Monoclinic Na7Mn5O12 from first principles

The starting structure is that of Li7Fe5O12 (C2), with Fe replaced by Mn, and Li replaced by Na.

VASP relaxed the atoms and the lattice in PBE+U, with PBE PAW potentials (O, Na_pv, Mn_pv), a 520 eV cutoff, Gaussian smearing of 0.05 eV, U = 3.9 eV on Mn d and 5×5×2 k-points along the computed cell's own vectors. r2SCAN was run once at that geometry, with no U, from the same starting spins. The spins are collinear and spin–orbit coupling is left out, so no moment has an orbital part. An atom's moment is the part within a sphere round it, so the atoms' moments needn't add up to the cell's. In a test, such moments on V to Ni lay typically 0.2 to 0.4 μB from measured ordered moments. In a test, a search of spin orders like the one below ended with antiparallel spins for three in four known antiferromagnets, and with parallel ones for seven in eight ferromagnets.

Computing times, on virtual CPUs of a shared server
Method | k-points | Work | Runs | Total CPU time
PBE+U (VASP) | 5×5×2 | 1 cell of 24 atoms, relaxed | 4 | 2 h
r2SCAN (VASP) | 5×5×2 | 1 cell of 24 atoms, fixed geometry | 1 | 70 min
A total includes any relaxation, mostly from another method's geometry, and further runs for band edges, spin states, other properties or references, whose cells and meshes can differ.

The PBE+U formation energy is against the pure elements, each relaxed by the same method but with no U on Mn. It includes the fitted corrections of Wang et al. (2021) that the Materials Project uses: −0.687 eV for each O and −1.668 eV for each Mn. In a test on known compounds, such values lay typically 0.05 eV per atom from measured enthalpies, and over 0.18 in one case of ten. It doesn't show whether the crystal is stable against other compounds.

Net spin moment of the 24-atom cell: PBE+U gives 18.00 μB, r2SCAN gives 18.00 μB
Formation energy: PBE+U gives −1.903 eV/atom
Volume: PBE+U gives 11.11 Å³ per atom

In PBE+U the state given has parallel spins, and a gap at the computed k-points. Its spins started with sizes of 5 μB on Mn. The crystal was first relaxed from a start with parallel spins, and two other patterns of signs were then tried at that geometry. The first state is the one given. The nearest other had antiparallel spins that don't cancel, with a net moment of 2.00 μB for this cell, and lay 40 meV per atom of Mn above it. An order that wasn't tried may lie lower. The relaxation kept the symmetry of the atoms and their starting spins. Any distortions of under 0.02 Å were then averaged out.

The crystal is monoclinic, C2 (No. 5), with a = 5.561 Å, b = 9.502 Å, c = 10.351 Å, β = 102.8°. These and the sites are of the conventional cell, and the computed one has 24 atoms.

Element | Site | Position | Spin moment in PBE+U (μB) | Spin moment in r2SCAN (μB)
O | 4c | 0.3286, 0.3854, 0.1264 | −0.09 | −0.02
O | 4c | 0.0646, 0.7591, 0.3811 | −0.06 | 0.00
O | 4c | 0.3909, 0.0475, 0.1074 | −0.04 | 0.05
O | 4c | 0.1580, 0.4577, 0.4091 | −0.10 | −0.02
O | 4c | 0.0655, 0.2527, 0.8700 | −0.07 | 0.01
O | 4c | 0.1725, 0.1030, 0.3775 | −0.06 | 0.00
Na | 2a | 0, 0.7347, 0 | 0.00 | 0.00
Na | 4c | 0.2407, 0.0861, 0.7586 | 0.00 | 0.00
Na | 4c | 0.2446, 0.4102, 0.7498 | 0.00 | 0.00
Na | 2b | 0, 0.2667, 1/2 | 0.00 | 0.00
Na | 2a | 0, 0.0602, 0 | 0.00 | 0.00
Mn | 2b | 0, 0.9403, 1/2 | 4.01 | 3.83
Mn | 4c | 0.2516, 0.2420, 0.2397 | 3.87 | 3.70
Mn | 2b | 0, 0.6029, 1/2 | 3.35 | 3.09
Mn | 2a | 0, 0.4083, 0 | 3.30 | 3.03